Monoclinic NaVW2O8 from first principles

The starting structure is that of NaFeW2O8 (P2/c), with Fe replaced by V.

Method
VASP relaxed the atoms and the lattice in PBE+U, with PBE PAW potentials (O, Na_pv, V_pv, W_sv), a 520 eV cutoff, Gaussian smearing of 0.05 eV, U = 3.25 eV on V d, U = 6.2 eV on W d and 2×4×5 k-points along the computed cell's own vectors. r2SCAN was run once at that geometry, with no U, from the same starting spins. The spins are collinear and spin–orbit coupling is left out, so no moment has an orbital part. An atom's moment is the part within a sphere round it, so the atoms' moments needn't add up to the cell's. In a test, such moments on V to Ni lay typically 0.2 to 0.4 μB from measured ordered moments. In a test, a search of spin orders like the one below ended with antiparallel spins for three in four known antiferromagnets, and with parallel ones for seven in eight ferromagnets.

Computing times, on virtual CPUs of a shared Intel Xeon server
Method | k-points | Work | Runs | Total CPU time
PBE+U (VASP) | 2×4×5 | 1 cell of 24 atoms, relaxed | 5 | 2.5 h
r2SCAN (VASP) | 2×4×5 | 1 cell of 24 atoms, fixed geometry | 1 | 52 min
A total includes any relaxation, mostly from another method's geometry, and further runs for band edges, spin states, other properties or references, whose cells and meshes can differ.

The PBE+U formation energy is against the pure elements, each relaxed by the same method but with no U on V or W. It includes the fitted corrections of Wang et al. (2021) that the Materials Project uses: −0.687 eV for each O, −1.700 eV for each V and −4.438 eV for each W. In a test on known compounds, such values lay typically 0.05 eV per atom from measured enthalpies, and over 0.18 in one case of ten. It doesn't show whether the crystal is stable against other compounds.

Structure
The crystal is monoclinic (P2/c). Its 24-atom cell in fractional coordinates:
a, b, c = 10.03, 5.805, 5.114 Å; α, β, γ = 90°, 90.66°, 90°
O 0.8737 0.8747 0.9168
O 0.1263 0.8747 0.5832
O 0.1263 0.1253 0.0832
O 0.8737 0.1253 0.4168
O 0.6708 0.9076 0.5495
O 0.3292 0.9076 0.9505
O 0.3292 0.0924 0.4505
O 0.6708 0.0924 0.0495
O 0.8917 0.6259 0.4008
O 0.1083 0.6259 0.0992
O 0.1083 0.3741 0.5992
O 0.8917 0.3741 0.9008
O 0.6459 0.3751 0.6189
O 0.3541 0.3751 0.8811
O 0.3541 0.6249 0.3811
O 0.6459 0.6249 0.1189
Na 0.5 0.3158 0.25
Na 0.5 0.6842 0.75
V 0 0.3498 0.25
V 0 0.6502 0.75
W 0.7639 0.827 0.2363
W 0.2361 0.827 0.2637
W 0.2361 0.173 0.7637
W 0.7639 0.173 0.7363

Spin moments in μB, in the same order of atoms:
PBE+U: 0.01 0.01 −0.01 −0.01 0.00 0.00 0.00 0.00 0.00 0.00 0.00 0.00 0.00 0.00 0.00 0.00 0.00 0.00 1.88 −1.88 −0.01 −0.01 0.01 0.01
r2SCAN: 0.02 0.02 −0.02 −0.02 0.00 0.00 0.00 0.00 −0.01 −0.01 0.01 0.01 0.00 0.00 0.00 0.00 0.00 0.00 1.79 −1.79 −0.02 −0.02 0.02 0.02

Results
Net spin moment of the 24-atom cell: PBE+U gives 0.00 μB, r2SCAN gives 0.00 μB
Formation energy: PBE+U gives −2.311 eV/atom
Volume: PBE+U gives 12.41 Å³ per atom

In PBE+U the state given has antiparallel spins that cancel, and a gap at the computed k-points. Its spins started with sizes of 3 μB on V. The crystal was first relaxed from a start with parallel spins, and one other pattern of signs was then tried at that geometry. That lay 17 meV per atom of V below the first state, so it was relaxed in its turn and is the one given. The first had parallel spins, with a net moment of 4.00 μB for this cell. An order that wasn't tried may lie lower. The relaxation kept the symmetry of the atoms and their starting spins. Any distortions of under 0.02 Å were then averaged out.